Relaxed structures: BaRh2GeAs

In BaRh2GeAs, a fraction x of the Ba atoms was replaced by Sr. Every composition used one cell of 10 atoms with 2 of these sites, and the atoms and the lattice relaxed.

BaRh2GeAs (Fmm2), relaxed in r2SCAN:
{"group": "Fmm2", "cell": {"a": 5.79, "b": 5.792, "c": 12.907}, "sites": [["As", "4a", 0, 0, 0.3583], ["Ba", "4a", 0, 0, 0.0035], ["Ge", "4a", 0, 0, 0.6546], ["Rh", "8b", 0.25, 0.25, 0.2572]]}

BaRh2GeAs (Fmm2), relaxed in PBEsol:
{"group": "Fmm2", "cell": {"a": 5.754, "b": 5.758, "c": 12.57}, "sites": [["As", "4a", 0, 0, 0.6384], ["Ba", "4a", 0, 0, 0.9968], ["Ge", "4a", 0, 0, 0.3488], ["Rh", "8b", 0.25, 0.25, 0.2425]]}

BaRh2GeAs (Fmm2), relaxed in HISS:
{"group": "Fmm2", "cell": {"a": 5.751, "b": 5.754, "c": 12.832}, "sites": [["As", "4a", 0, 0, 0.6428], ["Ba", "4a", 0, 0, 0.9974], ["Ge", "4a", 0, 0, 0.3437], ["Rh", "8b", 0.25, 0.25, 0.2426]]}

BaRh2GeAs (Fmm2), relaxed in HSE06:
{"group": "Fmm2", "cell": {"a": 5.765, "b": 5.768, "c": 12.848}, "sites": [["As", "4a", 0, 0, 0.6418], ["Ba", "4a", 0, 0, 0.9972], ["Ge", "4a", 0, 0, 0.345], ["Rh", "8b", 0.25, 0.25, 0.2426]]}

BaSrRh4Ge2As2 (Amm2), relaxed in PBEsol:
{"group": "Amm2", "cell": {"a": 5.775, "b": 5.773, "c": 11.94}, "sites": [["As", "2a", 0, 0, 0.6288], ["As", "2b", 0.5, 0, 0.1356], ["Ba", "2b", 0.5, 0, 0.4963], ["Ge", "2a", 0, 0, 0.3559], ["Ge", "2b", 0.5, 0, 0.8523], ["Rh", "8f", 0.2466, 0.2494, 0.7429], ["Sr", "2a", 0, 0, 0.9976]]}

BaSrRh4Ge2As2 (Amm2), relaxed in HISS:
{"group": "Amm2", "cell": {"a": 5.761, "b": 5.759, "c": 12.251}, "sites": [["As", "2a", 0, 0, 0.3684], ["As", "2b", 0.5, 0, 0.8585], ["Ba", "2b", 0.5, 0, 0.5031], ["Ge", "2a", 0, 0, 0.6499], ["Ge", "2b", 0.5, 0, 0.1538], ["Rh", "8f", 0.2461, 0.2488, 0.2571], ["Sr", "2a", 0, 0, 0.9998]]}

BaSrRh4Ge2As2 (Amm2), relaxed in HSE06:
{"group": "Amm2", "cell": {"a": 5.776, "b": 5.774, "c": 12.255}, "sites": [["As", "2a", 0, 0, 0.6307], ["As", "2b", 0.5, 0, 0.1405], ["Ba", "2b", 0.5, 0, 0.4968], ["Ge", "2a", 0, 0, 0.3516], ["Ge", "2b", 0.5, 0, 0.8476], ["Rh", "8f", 0.246, 0.2488, 0.7429], ["Sr", "2a", 0, 0, 0.9996]]}

SrRh2GeAs (Fmm2), relaxed in r2SCAN:
{"group": "Fmm2", "cell": {"a": 5.874, "b": 5.879, "c": 11.126}, "sites": [["As", "4a", 0, 0, 0.3752], ["Ge", "4a", 0, 0, 0.6406], ["Rh", "8b", 0.25, 0.25, 0.2558], ["Sr", "4a", 0, 0, 0.0035]]}

SrRh2GeAs (Fmm2), relaxed in PBEsol:
{"group": "Fmm2", "cell": {"a": 5.844, "b": 5.852, "c": 10.856}, "sites": [["As", "4a", 0, 0, 0.3779], ["Ge", "4a", 0, 0, 0.6367], ["Rh", "8b", 0.25, 0.25, 0.2561], ["Sr", "4a", 0, 0, 0.004]]}
